Relaxed structures: Pt5Sn2

A uniaxial stress strained Pt5Sn2 along [110]. Positive strain is tensile. The atoms and the rest of the lattice relaxed, so that the only stress is the imposed one.

Pt5Sn2 (P4/mmm), relaxed in SG4 (VASP):
{"group": "P4/mmm", "cell": {"a": 3.991, "c": 7.585}, "sites": [["Pt", "1a", 0, 0, 0], ["Pt", "4i", 0, 0.5, 0.2615], ["Sn", "1b", 0, 0, 0.5], ["Sn", "1c", 0.5, 0.5, 0]]}

Pt5Sn2 (P4/mmm), -1% uniaxial strain along [110], relaxed in r2SCAN (our DFT code):
{"group": "Cmmm", "cell": {"a": 5.628, "b": 5.689, "c": 7.649}, "sites": [["Pt", "2a", 0, 0, 0], ["Pt", "8m", 0.25, 0.25, 0.2623], ["Sn", "2b", 0, 0.5, 0], ["Sn", "2d", 0, 0, 0.5]]}

Pt5Sn2 (P4/mmm), -1% uniaxial strain along [110], relaxed in PBEsol (our DFT code):
{"group": "Cmmm", "cell": {"a": 5.594, "b": 5.652, "c": 7.64}, "sites": [["Pt", "2a", 0, 0, 0], ["Pt", "8m", 0.25, 0.25, 0.2617], ["Sn", "2b", 0, 0.5, 0], ["Sn", "2d", 0, 0, 0.5]]}

Pt5Sn2 (P4/mmm), -1% uniaxial strain along [110], relaxed in SG4 (VASP):
{"group": "Cmmm", "cell": {"a": 5.588, "b": 5.646, "c": 7.633}, "sites": [["Pt", "2a", 0, 0, 0], ["Pt", "8m", 0.25, 0.25, 0.2615], ["Sn", "2b", 0, 0.5, 0], ["Sn", "2d", 0, 0, 0.5]]}

Pt5Sn2 (P4/mmm), +1% uniaxial strain along [110], relaxed in r2SCAN (our DFT code):
{"group": "Cmmm", "cell": {"a": 5.683, "b": 5.742, "c": 7.557}, "sites": [["Pt", "2a", 0, 0, 0], ["Pt", "8m", 0.25, 0.25, 0.2621], ["Sn", "2b", 0, 0.5, 0], ["Sn", "2d", 0, 0, 0.5]]}

Pt5Sn2 (P4/mmm), +1% uniaxial strain along [110], relaxed in PBEsol (our DFT code):
{"group": "Cmmm", "cell": {"a": 5.647, "b": 5.707, "c": 7.547}, "sites": [["Pt", "2a", 0, 0, 0], ["Pt", "8m", 0.25, 0.25, 0.2617], ["Sn", "2b", 0, 0.5, 0], ["Sn", "2d", 0, 0, 0.5]]}

Pt5Sn2 (P4/mmm), +1% uniaxial strain along [110], relaxed in SG4 (VASP):
{"group": "Cmmm", "cell": {"a": 5.642, "b": 5.701, "c": 7.539}, "sites": [["Pt", "2a", 0, 0, 0], ["Pt", "8m", 0.25, 0.25, 0.2615], ["Sn", "2b", 0, 0.5, 0], ["Sn", "2d", 0, 0, 0.5]]}

Pt5Sn2 (P4/mmm), +2% uniaxial strain along [110], relaxed in r2SCAN (our DFT code):
{"group": "Cmmm", "cell": {"a": 5.683, "b": 5.799, "c": 7.504}, "sites": [["Pt", "2a", 0, 0, 0], ["Pt", "8m", 0.25, 0.25, 0.2621], ["Sn", "2b", 0, 0.5, 0], ["Sn", "2d", 0, 0, 0.5]]}

Pt5Sn2 (P4/mmm), +2% uniaxial strain along [110], relaxed in PBEsol (our DFT code):
{"group": "Cmmm", "cell": {"a": 5.646, "b": 5.763, "c": 7.498}, "sites": [["Pt", "2a", 0, 0, 0], ["Pt", "8m", 0.25, 0.25, 0.2616], ["Sn", "2b", 0, 0.5, 0], ["Sn", "2d", 0, 0, 0.5]]}

Pt5Sn2 (P4/mmm), +2% uniaxial strain along [110], relaxed in SG4 (VASP):
{"group": "Cmmm", "cell": {"a": 5.641, "b": 5.758, "c": 7.489}, "sites": [["Pt", "2a", 0, 0, 0], ["Pt", "8m", 0.25, 0.25, 0.2615], ["Sn", "2b", 0, 0.5, 0], ["Sn", "2d", 0, 0, 0.5]]}

Pt5Sn2 (P4/mmm), +2% uniaxial strain along [110], other dimensions held, relaxed in r2SCAN (our DFT code):
{"group": "Cmmm", "cell": {"a": 5.685, "b": 5.799, "c": 7.605}, "sites": [["Pt", "2a", 0, 0, 0], ["Pt", "8m", 0.25, 0.25, 0.2614], ["Sn", "2b", 0, 0.5, 0], ["Sn", "2d", 0, 0, 0.5]]}

Pt5Sn2 (P4/mmm), +2% uniaxial strain along [110], other dimensions held, relaxed in PBEsol (our DFT code):
{"group": "Cmmm", "cell": {"a": 5.65, "b": 5.763, "c": 7.593}, "sites": [["Pt", "2a", 0, 0, 0], ["Pt", "8m", 0.25, 0.25, 0.2608], ["Sn", "2b", 0, 0.5, 0], ["Sn", "2d", 0, 0, 0.5]]}

Pt5Sn2 (P4/mmm), +2% uniaxial strain along [110], other dimensions held, relaxed in SG4 (VASP):
{"group": "Cmmm", "cell": {"a": 5.645, "b": 5.758, "c": 7.585}, "sites": [["Pt", "2a", 0, 0, 0], ["Pt", "8m", 0.25, 0.25, 0.2607], ["Sn", "2b", 0, 0.5, 0], ["Sn", "2d", 0, 0, 0.5]]}
